Relaxed structures: NaLiTa2S4

One point defect at a time was put into NaLiTa2S4: Li vacancy; Li-on-Na antisite; Ta-on-Na antisite. The perfect cell has 72 atoms. Its lattice was held, and the atoms relaxed.

A neutral Li vacancy in NaLiTa2S4 (P-3m1), 72-atom cell, spin-polarized, relaxed in r2SCAN:
{"group": "R-3m", "cell": {"a": 10.109, "c": 40.654}, "sites": [["Li", "6c", 0, 0, 0.3333], ["Li", "18f", 0, 0.3257, 0], ["Na", "3b", 0, 0, 0.5], ["Na", "6c", 0, 0, 0.1668], ["Na", "18g", 0, 0.3334, 0.5], ["S", "18h", 0.1105, 0.2209, 0.041], ["S", "18h", 0.1106, 0.5553, 0.3742], ["S", "18h", 0.111, 0.222, 0.4508], ["S", "18h", 0.111, 0.5555, 0.4508], ["S", "18h", 0.111, 0.5555, 0.0406], ["S", "18h", 0.1111, 0.2221, 0.1176], ["Ta", "6c", 0, 0, 0.079], ["Ta", "6c", 0, 0, 0.2542], ["Ta", "6c", 0, 0, 0.4124], ["Ta", "36i", 0.0002, 0.3342, 0.2542]]}

A neutral Li vacancy in NaLiTa2S4 (P-3m1), 72-atom cell, spin-polarized, relaxed in PBEsol:
{"group": "R-3m", "cell": {"a": 10.009, "c": 40.563}, "sites": [["Li", "6c", 0, 0, 0.3333], ["Li", "18f", 0, 0.3266, 0], ["Na", "3b", 0, 0, 0.5], ["Na", "6c", 0, 0, 0.1668], ["Na", "18g", 0, 0.3334, 0.5], ["S", "18h", 0.1102, 0.2204, 0.0405], ["S", "18h", 0.1106, 0.5553, 0.3738], ["S", "18h", 0.1109, 0.5555, 0.4503], ["S", "18h", 0.111, 0.222, 0.4504], ["S", "18h", 0.111, 0.5555, 0.0402], ["S", "18h", 0.1111, 0.2222, 0.1172], ["Ta", "6c", 0, 0, 0.0787], ["Ta", "6c", 0, 0, 0.2546], ["Ta", "6c", 0, 0, 0.412], ["Ta", "36i", 0.0002, 0.3343, 0.2546]]}

A neutral Li-on-Na antisite in NaLiTa2S4 (P-3m1), 72-atom cell, relaxed in r2SCAN:
{"group": "R-3m", "cell": {"a": 10.109, "c": 40.654}, "sites": [["Li", "3a", 0, 0, 0], ["Li", "3b", 0, 0, 0.5], ["Li", "6c", 0, 0, 0.1667], ["Li", "18g", 0, 0.3333, 0.5], ["Na", "6c", 0, 0, 0.3333], ["Na", "18f", 0, 0.3322, 0], ["S", "18h", 0.11, 0.22, 0.9516], ["S", "18h", 0.1107, 0.5554, 0.2076], ["S", "18h", 0.1109, 0.5555, 0.8743], ["S", "18h", 0.1109, 0.2219, 0.6177], ["S", "18h", 0.111, 0.222, 0.8743], ["S", "18h", 0.1111, 0.5555, 0.9511], ["Ta", "6c", 0, 0, 0.0872], ["Ta", "6c", 0, 0, 0.2461], ["Ta", "6c", 0, 0, 0.4207], ["Ta", "36i", 0, 0.3328, 0.9129]]}

A neutral Li-on-Na antisite in NaLiTa2S4 (P-3m1), 72-atom cell, relaxed in PBEsol:
{"group": "R-3m", "cell": {"a": 10.009, "c": 40.563}, "sites": [["Li", "3a", 0, 0, 0], ["Li", "3b", 0, 0, 0.5], ["Li", "6c", 0, 0, 0.1668], ["Li", "18g", 0, 0.3333, 0.5], ["Na", "6c", 0, 0, 0.3333], ["Na", "18f", 0, 0.3319, 0], ["S", "18h", 0.1099, 0.2198, 0.9512], ["S", "18h", 0.1107, 0.5553, 0.2073], ["S", "18h", 0.1109, 0.5554, 0.874], ["S", "18h", 0.1109, 0.2218, 0.6173], ["S", "18h", 0.111, 0.5555, 0.9507], ["S", "18h", 0.1111, 0.2221, 0.874], ["Ta", "6c", 0, 0, 0.0875], ["Ta", "6c", 0, 0, 0.2458], ["Ta", "6c", 0, 0, 0.421], ["Ta", "36i", 0.0001, 0.3328, 0.9125]]}

A neutral Ta-on-Na antisite in NaLiTa2S4 (P-3m1), 72-atom cell, relaxed in r2SCAN:
{"group": "R-3m", "cell": {"a": 10.109, "c": 40.654}, "sites": [["Li", "3b", 0, 0, 0.5], ["Li", "6c", 0, 0, 0.1672], ["Li", "18g", 0, 0.3331, 0.5], ["Na", "6c", 0, 0, 0.3333], ["Na", "18f", 0, 0.3325, 0], ["S", "18h", 0.107, 0.214, 0.9538], ["S", "18h", 0.1098, 0.5549, 0.2081], ["S", "18h", 0.1106, 0.2212, 0.6182], ["S", "18h", 0.1108, 0.5554, 0.8751], ["S", "18h", 0.111, 0.2219, 0.8751], ["S", "18h", 0.111, 0.5555, 0.9517], ["Ta", "3a", 0, 0, 0], ["Ta", "6c", 0, 0, 0.0864], ["Ta", "6c", 0, 0, 0.2468], ["Ta", "6c", 0, 0, 0.4203], ["Ta", "36i", 0.0005, 0.3318, 0.0862]]}

A neutral Ta-on-Na antisite in NaLiTa2S4 (P-3m1), 72-atom cell, relaxed in PBEsol:
{"group": "R-3m", "cell": {"a": 10.009, "c": 40.563}, "sites": [["Li", "3b", 0, 0, 0.5], ["Li", "6c", 0, 0, 0.1673], ["Li", "18g", 0, 0.3332, 0.5], ["Na", "6c", 0, 0, 0.3332], ["Na", "18f", 0, 0.3327, 0], ["S", "18h", 0.1069, 0.2138, 0.9536], ["S", "18h", 0.1096, 0.5548, 0.2079], ["S", "18h", 0.1104, 0.5552, 0.8749], ["S", "18h", 0.1105, 0.2211, 0.618], ["S", "18h", 0.1109, 0.2217, 0.8749], ["S", "18h", 0.1111, 0.2222, 0.2847], ["Ta", "3a", 0, 0, 0], ["Ta", "6c", 0, 0, 0.0865], ["Ta", "6c", 0, 0, 0.2465], ["Ta", "6c", 0, 0, 0.4205], ["Ta", "36i", 0.0005, 0.3316, 0.0864]]}
